Relaxed structures: FeCo2Pt4Ni

Biaxial strain was applied to FeCo2Pt4Ni in the (100) plane. Positive strain is tensile. Indices refer to the conventional cell of the ordered crystal (P2/m). The atoms and the rest of the lattice relaxed, so that the only stress is the imposed one.

FeCo2Pt4Ni (P2/m), -1% biaxial strain in the (100) plane, spin-polarized, relaxed in PBEsol (VASP):
{"group": "P2/m", "cell": {"a": 4.561, "b": 2.644, "c": 8.714, "beta": 101.24}, "sites": [["Co", "2n", 0.2502, 0.5, 0.7501], ["Fe", "1b", 0, 0.5, 0], ["Ni", "1h", 0.5, 0.5, 0.5], ["Pt", "1c", 0, 0, 0.5], ["Pt", "1d", 0.5, 0, 0], ["Pt", "2m", 0.249, 0, 0.2494]]}

FeCo2Pt4Ni (P2/m), -0.5% biaxial strain in the (100) plane, spin-polarized, relaxed in PBEsol (VASP):
{"group": "P2/m", "cell": {"a": 4.543, "b": 2.658, "c": 8.758, "beta": 101.48}, "sites": [["Co", "2n", 0.2501, 0.5, 0.75], ["Fe", "1b", 0, 0.5, 0], ["Ni", "1h", 0.5, 0.5, 0.5], ["Pt", "1c", 0, 0, 0.5], ["Pt", "1d", 0.5, 0, 0], ["Pt", "2m", 0.2489, 0, 0.2493]]}

FeCo2Pt4Ni (P2/m), +0.5% biaxial strain in the (100) plane, spin-polarized, relaxed in PBEsol (VASP):
{"group": "P2/m", "cell": {"a": 4.508, "b": 2.684, "c": 8.846, "beta": 101.99}, "sites": [["Co", "2n", 0.2497, 0.5, 0.7499], ["Fe", "1b", 0, 0.5, 0], ["Ni", "1h", 0.5, 0.5, 0.5], ["Pt", "1c", 0, 0, 0.5], ["Pt", "1d", 0.5, 0, 0], ["Pt", "2m", 0.2489, 0, 0.2492]]}

FeCo2Pt4Ni (P2/m), +1% biaxial strain in the (100) plane, spin-polarized, relaxed in PBEsol (VASP):
{"group": "P2/m", "cell": {"a": 4.491, "b": 2.698, "c": 8.89, "beta": 102.26}, "sites": [["Co", "2n", 0.2495, 0.5, 0.7498], ["Fe", "1b", 0, 0.5, 0], ["Ni", "1h", 0.5, 0.5, 0.5], ["Pt", "1c", 0, 0, 0.5], ["Pt", "1d", 0.5, 0, 0], ["Pt", "2m", 0.2491, 0, 0.2492]]}

FeCo2Pt4Ni (P2/m), +1% biaxial strain in the (100) plane, other dimensions held, spin-polarized, relaxed in PBEsol (VASP):
{"group": "P2/m", "cell": {"a": 4.527, "b": 2.698, "c": 8.89, "beta": 101.84}, "sites": [["Co", "2n", 0.2501, 0.5, 0.7498], ["Fe", "1b", 0, 0.5, 0], ["Ni", "1h", 0.5, 0.5, 0.5], ["Pt", "1c", 0, 0, 0.5], ["Pt", "1d", 0.5, 0, 0], ["Pt", "2m", 0.2485, 0, 0.2491]]}
